Crystal record: LiNiSn2O6 (C2/c)

The starting structure is that of LiCrGe2O6 (C2/c), with Cr replaced by Ni, and Ge replaced by Sn.

VASP relaxed the atoms and the lattice in PBE+U, with PBE PAW potentials (Li_sv, O, Ni_pv, Sn_d), a 520 eV cutoff, Gaussian smearing of 0.05 eV, U = 6.2 eV on Ni d and 4×4×4 k-points along the computed cell's own vectors. r2SCAN was run once at that geometry, with no U, from the same starting spins. The spins are collinear and spin–orbit coupling is left out, so no moment has an orbital part. An atom's moment is the part within a sphere round it, so the atoms' moments needn't add up to the cell's. In a test, such moments on V to Ni lay typically 0.2 to 0.4 μB from measured ordered moments. In a test, a search of spin orders like the one below ended with antiparallel spins for three in four known antiferromagnets, and with parallel ones for seven in eight ferromagnets.

Computing times, on virtual CPUs of a shared server
Method | k-points | Work | Runs | Total CPU time
PBE+U (VASP) | 4×4×4 | 1 cell of 20 atoms, relaxed | 12 | 6.2 h
r2SCAN (VASP) | 4×4×4 | 1 cell of 20 atoms, fixed geometry | 1 | 68 min
A total includes any relaxation, mostly from another method's geometry, and further runs for band edges, spin states, other properties or references, whose cells and meshes can differ.

The PBE+U formation energy is against the pure elements, each relaxed by the same method but with no U on Ni. It includes the fitted corrections of Wang et al. (2021) that the Materials Project uses: −0.687 eV for each O and −2.541 eV for each Ni. In a test on known compounds, such values lay typically 0.05 eV per atom from measured enthalpies, and over 0.18 in one case of ten. It doesn't show whether the crystal is stable against other compounds.

Property | Method and value
Net spin moment of the 20-atom cell | PBE+U gives 2.00 μB, r2SCAN gives 2.00 μB
Formation energy | PBE+U gives −1.726 eV/atom
Volume | PBE+U gives 12.75 Å³ per atom

In PBE+U the state given has parallel spins, and a gap at the computed k-points. Its spins started with sizes of 1 μB on Ni. The crystal was first relaxed from a start with parallel spins, and one other pattern of signs was then tried at that geometry. The first state is the one given. The other had antiparallel spins that cancel, and lay 23 meV per atom of Ni above it. An order that wasn't tried may lie lower. The same was done from high starting moments on Ni, which ended 7 meV per atom higher, with up to 2.1 μB on Ni. The relaxation kept the symmetry of the atoms and their starting spins. Any distortions of under 0.02 Å were then averaged out.

The crystal is monoclinic (C2/c). Its 20-atom cell in POSCAR format:
LiNiSn2O6
1.0
5.6539 -4.1147 -0.0139
5.6539 4.1147 -0.0139
-2.2311 0 5.4879
Li O Ni Sn
2 12 2 4
Direct
0.2985 0.7015 0.25
0.7015 0.2985 0.75
0.1937 0.9648 0.1358
0.0352 0.8063 0.3642
0.8063 0.0352 0.8642
0.9648 0.1937 0.6358
0.6596 0.0048 0.201
0.9952 0.3404 0.299
0.3404 0.9952 0.799
0.0048 0.6596 0.701
0.2971 0.4194 0.0547
0.5806 0.7029 0.4453
0.7029 0.5806 0.9453
0.4194 0.2971 0.5547
0.9397 0.0603 0.25
0.0603 0.9397 0.75
0.3613 0.1716 0.1912
0.8284 0.6387 0.3088
0.6387 0.8284 0.8088
0.1716 0.3613 0.6912

Spin moments in μB, in the same order of atoms:
PBE+U: 0.00 0.00 −0.13 −0.13 −0.13 −0.13 −0.10 −0.10 −0.10 −0.10 0.00 0.00 0.00 0.00 1.52 1.52 0.00 0.00 0.00 0.00
r2SCAN: 0.00 0.00 −0.01 −0.01 −0.01 −0.01 −0.02 −0.02 −0.02 −0.02 0.00 0.00 0.00 0.00 1.06 1.06 0.00 0.00 0.00 0.00